Relaxed structures: SnO2

The outermost plane of Sn on both faces of a (001) film of SnO2 was replaced by Si, V or Ge. The film has 15 atoms in its cell. They relaxed, at the in-plane lattice that an earlier step gave it.

A (001) film of SnO2, about 8 Å thick, relaxed in PBE (GPAW):
15
Lattice="4.8319 0 0 0 4.8319 0 0 0 19.4853" pbc="T T F"
O 3.804 1.028 6.401
O 1.028 3.804 6.401
Sn 2.416 2.416 6.675
Sn 0 0 8.035
O 1.451 1.451 8.169
O 3.381 3.381 8.169
O 3.898 0.934 9.743
Sn 2.416 2.416 9.743
O 0.934 3.898 9.743
O 1.451 1.451 11.317
O 3.381 3.381 11.317
Sn 0 0 11.45
Sn 2.416 2.416 12.81
O 3.804 1.028 13.084
O 1.028 3.804 13.084

A (001) film of SnO2, about 8 Å thick, with Si for the outermost Sn, relaxed in PBE (GPAW):
15
Lattice="4.8319 0 0 0 4.8319 0 0 0 19.736" pbc="T T F"
O 3.55 1.282 6.674
O 1.282 3.55 6.674
Si 2.416 2.416 7.132
Sn 0 0 8.103
O 1.482 1.482 8.261
O 3.35 3.35 8.261
O 3.912 0.92 9.868
Sn 2.416 2.416 9.868
O 0.92 3.912 9.868
O 1.482 1.482 11.475
O 3.35 3.35 11.475
Sn 0 0 11.633
Si 2.416 2.416 12.604
O 3.55 1.282 13.062
O 1.282 3.55 13.062

A (001) film of SnO2, about 8 Å thick, with V for the outermost Sn, spin-polarized, relaxed in PBE (GPAW):
15
Lattice="4.8319 0 0 0 4.8319 0 0 0 19.736" pbc="T T F"
O 3.685 1.147 6.737
O 1.147 3.685 6.737
V 2.416 2.416 6.976
Sn 0 0 8.146
O 1.472 1.472 8.276
O 3.36 3.36 8.276
O 3.907 0.925 9.868
Sn 2.416 2.416 9.868
O 0.925 3.907 9.868
O 1.472 1.472 11.46
O 3.36 3.36 11.46
Sn 0 0 11.59
V 2.416 2.416 12.76
O 3.685 1.147 12.999
O 1.147 3.685 12.999

A (001) film of SnO2, about 8 Å thick, with Ge for the outermost Sn, relaxed in PBE (GPAW):
15
Lattice="4.8319 0 0 0 4.8319 0 0 0 19.736" pbc="T T F"
O 3.661 1.171 6.591
O 1.171 3.661 6.591
Ge 2.416 2.416 7.001
Sn 0 0 8.129
O 1.464 1.464 8.281
O 3.368 3.368 8.281
O 3.906 0.926 9.868
Sn 2.416 2.416 9.868
O 0.926 3.906 9.868
O 1.464 1.464 11.455
O 3.368 3.368 11.455
Sn 0 0 11.607
Ge 2.416 2.416 12.735
O 3.661 1.171 13.145
O 1.171 3.661 13.145
